Relaxed structures: Mg3Hf2

In Mg3Hf2, one Hf atom in 14 was replaced by Ti, Zr or W. All runs used one cell of 35 atoms, in which the atoms and the lattice relaxed.

Mg3Hf2 (R-3m), relaxed in PBEsol:
{"group": "R-3m", "cell": {"a": 3.171, "c": 38.23}, "sites": [["Hf", "6c", 0, 0, 0.1976], ["Mg", "3a", 0, 0, 0], ["Mg", "6c", 0, 0, 0.401]]}

Ti substituting for Hf in Mg3Hf2 (R-3m), 1 in 14, relaxed in r2SCAN:
{"group": "R3", "cell": {"a": 8.425, "c": 38.377}, "sites": [["Hf", "3a", 0, 0, 0.5168], ["Hf", "9b", 0.0489, 0.8105, 0.1833], ["Hf", "9b", 0.0493, 0.8091, 0.5788], ["Hf", "9b", 0.1427, 0.4264, 0.9121], ["Hf", "9b", 0.1454, 0.4316, 0.5171], ["Mg", "3a", 0, 0, 0.1149], ["Mg", "3a", 0, 0, 0.3135], ["Mg", "3a", 0, 0, 0.7147], ["Mg", "9b", 0.0461, 0.8085, 0.3809], ["Mg", "9b", 0.047, 0.813, 0.9794], ["Mg", "9b", 0.0479, 0.8095, 0.7819], ["Mg", "9b", 0.1418, 0.4289, 0.1151], ["Mg", "9b", 0.1427, 0.4283, 0.714], ["Mg", "9b", 0.1451, 0.4282, 0.3138], ["Ti", "3a", 0, 0, 0.9107]]}

Ti substituting for Hf in Mg3Hf2 (R-3m), 1 in 14, relaxed in PBEsol:
{"group": "R3", "cell": {"a": 8.363, "c": 38.17}, "sites": [["Hf", "3a", 0, 0, 0.517], ["Hf", "9b", 0.0488, 0.8104, 0.1835], ["Hf", "9b", 0.0497, 0.8092, 0.5787], ["Hf", "9b", 0.1427, 0.4262, 0.912], ["Hf", "9b", 0.1457, 0.4321, 0.5172], ["Mg", "3a", 0, 0, 0.1152], ["Mg", "3a", 0, 0, 0.3132], ["Mg", "3a", 0, 0, 0.7147], ["Mg", "9b", 0.0462, 0.8086, 0.3809], ["Mg", "9b", 0.047, 0.8131, 0.979], ["Mg", "9b", 0.0479, 0.8094, 0.7821], ["Mg", "9b", 0.1419, 0.4289, 0.1154], ["Mg", "9b", 0.1428, 0.4284, 0.714], ["Mg", "9b", 0.1452, 0.4282, 0.3135], ["Ti", "3a", 0, 0, 0.9106]]}

Zr substituting for Hf in Mg3Hf2 (R-3m), 1 in 14, relaxed in r2SCAN:
{"group": "R3", "cell": {"a": 8.46, "c": 38.46}, "sites": [["Hf", "3a", 0, 0, 0.6593], ["Hf", "9b", 0.0463, 0.8082, 0.3262], ["Hf", "9b", 0.0466, 0.8104, 0.7215], ["Hf", "9b", 0.1409, 0.4264, 0.6593], ["Hf", "9b", 0.143, 0.4307, 0.0549], ["Mg", "3a", 0, 0, 0.258], ["Mg", "3a", 0, 0, 0.4565], ["Mg", "3a", 0, 0, 0.857], ["Mg", "9b", 0.0473, 0.8096, 0.9245], ["Mg", "9b", 0.0477, 0.8088, 0.1233], ["Mg", "9b", 0.0481, 0.8098, 0.5238], ["Mg", "9b", 0.1421, 0.4287, 0.4564], ["Mg", "9b", 0.1431, 0.4288, 0.8572], ["Mg", "9b", 0.1432, 0.4281, 0.2578], ["Zr", "3a", 0, 0, 0.0548]]}

Zr substituting for Hf in Mg3Hf2 (R-3m), 1 in 14, relaxed in PBEsol:
{"group": "R3", "cell": {"a": 8.396, "c": 38.251}, "sites": [["Hf", "3a", 0, 0, 0.4835], ["Hf", "9b", 0.0455, 0.2358, 0.7547], ["Hf", "9b", 0.0479, 0.2407, 0.1501], ["Hf", "9b", 0.1416, 0.713, 0.4832], ["Hf", "9b", 0.1437, 0.713, 0.0882], ["Mg", "3a", 0, 0, 0.2858], ["Mg", "3a", 0, 0, 0.6866], ["Mg", "3a", 0, 0, 0.8846], ["Mg", "9b", 0.0469, 0.238, 0.3534], ["Mg", "9b", 0.0476, 0.2379, 0.9523], ["Mg", "9b", 0.0484, 0.2386, 0.5514], ["Mg", "9b", 0.1424, 0.7143, 0.6866], ["Mg", "9b", 0.143, 0.714, 0.8847], ["Mg", "9b", 0.143, 0.7146, 0.2857], ["Zr", "3a", 0, 0, 0.0883]]}

W substituting for Hf in Mg3Hf2 (R-3m), 1 in 14, relaxed in r2SCAN:
{"group": "R3", "cell": {"a": 8.403, "c": 38.389}, "sites": [["Hf", "3a", 0, 0, 0.2315], ["Hf", "9b", 0.0471, 0.8094, 0.8982], ["Hf", "9b", 0.0485, 0.8098, 0.2937], ["Hf", "9b", 0.1413, 0.4275, 0.2314], ["Hf", "9b", 0.1431, 0.4301, 0.6274], ["Mg", "3a", 0, 0, 0.0282], ["Mg", "3a", 0, 0, 0.4295], ["Mg", "3a", 0, 0, 0.8296], ["Mg", "9b", 0.0451, 0.8082, 0.0954], ["Mg", "9b", 0.0467, 0.8175, 0.6922], ["Mg", "9b", 0.0479, 0.8094, 0.4962], ["Mg", "9b", 0.1427, 0.4282, 0.8295], ["Mg", "9b", 0.1428, 0.4281, 0.4279], ["Mg", "9b", 0.1488, 0.428, 0.0286], ["W", "3a", 0, 0, 0.6197]]}

W substituting for Hf in Mg3Hf2 (R-3m), 1 in 14, relaxed in PBEsol:
{"group": "R3", "cell": {"a": 8.342, "c": 38.218}, "sites": [["Hf", "3a", 0, 0, 0.7685], ["Hf", "9b", 0.0459, 0.2359, 0.0394], ["Hf", "9b", 0.0468, 0.2398, 0.4351], ["Hf", "9b", 0.1422, 0.7131, 0.7683], ["Hf", "9b", 0.1433, 0.715, 0.3731], ["Mg", "3a", 0, 0, 0.17], ["Mg", "3a", 0, 0, 0.5706], ["Mg", "3a", 0, 0, 0.9721], ["Mg", "9b", 0.0479, 0.2382, 0.2388], ["Mg", "9b", 0.048, 0.2385, 0.8368], ["Mg", "9b", 0.0536, 0.2387, 0.6384], ["Mg", "9b", 0.1417, 0.7121, 0.5713], ["Mg", "9b", 0.1428, 0.7145, 0.1701], ["Mg", "9b", 0.1506, 0.7132, 0.9748], ["W", "3a", 0, 0, 0.3808]]}
